Trigonal NaHgFeF6 from first principles

The starting structure is that of LiMgAlF6 (P321), with Al replaced by Fe, Li replaced by Na, and Mg replaced by Hg.

Method
VASP relaxed the atoms and the lattice in PBE+U, with PBE PAW potentials (F, Na_pv, Fe_pv, Hg), a 520 eV cutoff, Gaussian smearing of 0.05 eV, U = 5.3 eV on Fe d and 3×3×5 k-points along the computed cell's own vectors. r2SCAN was run once at that geometry, with no U, from the same starting spins. The spins are collinear and spin–orbit coupling is left out, so no moment has an orbital part. An atom's moment is the part within a sphere round it, so the atoms' moments needn't add up to the cell's. In a test, such moments on V to Ni lay typically 0.2 to 0.4 μB from measured ordered moments. In a test, a search of spin orders like the one below ended with antiparallel spins for three in four known antiferromagnets, and with parallel ones for seven in eight ferromagnets.

Computing times, on virtual CPUs of a shared server
Method | k-points | Work | Runs | Total CPU time
PBE+U (VASP) | 3×3×5 | 1 cell of 27 atoms, relaxed | 5 | 3.6 h
r2SCAN (VASP) | 3×3×5 | 1 cell of 27 atoms, fixed geometry | 1 | 2.4 h
A total includes any relaxation, mostly from another method's geometry, and further runs for band edges, spin states, other properties or references, whose cells and meshes can differ.

The PBE+U formation energy is against the pure elements, each relaxed by the same method but with no U on Fe. It includes the fitted corrections of Wang et al. (2021) that the Materials Project uses: −0.462 eV for each F and −2.256 eV for each Fe. In a test on known compounds, such values lay typically 0.05 eV per atom from measured enthalpies, and over 0.18 in one case of ten. It doesn't show whether the crystal is stable against other compounds.

Structure
The crystal is trigonal (P321). Its 27-atom cell in POSCAR format:
NaHgFeF6
1.0
9.399 0 0
-4.6995 8.1397 0
0 0 5.2036
F Na Fe Hg
18 3 3 3
Direct
0.0845 0.1986 0.2119
0.1141 0.9155 0.2119
0.8014 0.8859 0.2119
0.8859 0.8014 0.7881
0.9155 0.1141 0.7881
0.1986 0.0845 0.7881
0.4544 0.8638 0.2793
0.4094 0.5456 0.2793
0.1362 0.5906 0.2793
0.5906 0.1362 0.7207
0.5456 0.4094 0.7207
0.8638 0.4544 0.7207
0.2218 0.4686 0.7073
0.2468 0.7782 0.7073
0.5314 0.7532 0.7073
0.7532 0.5314 0.2927
0.7782 0.2468 0.2927
0.4686 0.2218 0.2927
0.2893 0.2893 0.5
0 0.7107 0.5
0.7107 0 0.5
0 0 0
0.3333 0.6667 0.4949
0.6667 0.3333 0.5051
0.6298 0.6298 0
0 0.3702 0
0.3702 0 0

Spin moments in μB, in the same order of atoms:
PBE+U: 0.08 0.08 0.08 0.08 0.08 0.08 0.07 0.07 0.07 −0.07 −0.07 −0.07 0.08 0.08 0.08 −0.08 −0.08 −0.08 0.00 0.00 0.00 4.42 4.42 −4.42 0.00 0.00 0.00
r2SCAN: 0.10 0.10 0.10 0.10 0.10 0.10 0.09 0.09 0.09 −0.09 −0.09 −0.09 0.10 0.10 0.10 −0.10 −0.10 −0.10 0.00 0.00 0.00 4.28 4.28 −4.28 0.00 0.00 0.00

Results
Property | Method and value
Net spin moment of the 27-atom cell | PBE+U gives 5.00 μB, r2SCAN gives 5.00 μB
Formation energy | PBE+U gives −2.452 eV/atom
Volume | PBE+U gives 14.74 Å³ per atom

In PBE+U the state given has antiparallel spins that don't cancel, and a gap at the computed k-points. Its spins started with sizes of 5 μB on Fe. The crystal was first relaxed from a start with parallel spins, and two other patterns of signs were then tried at that geometry. The lower lay 2 meV per atom of Fe below the first state, so it was relaxed in its turn and is the one given. The first had parallel spins, with a net moment of 15.00 μB for this cell. So small a difference leaves the true order open. The relaxation kept the symmetry of the atoms and their starting spins. Any distortions of under 0.02 Å were then averaged out.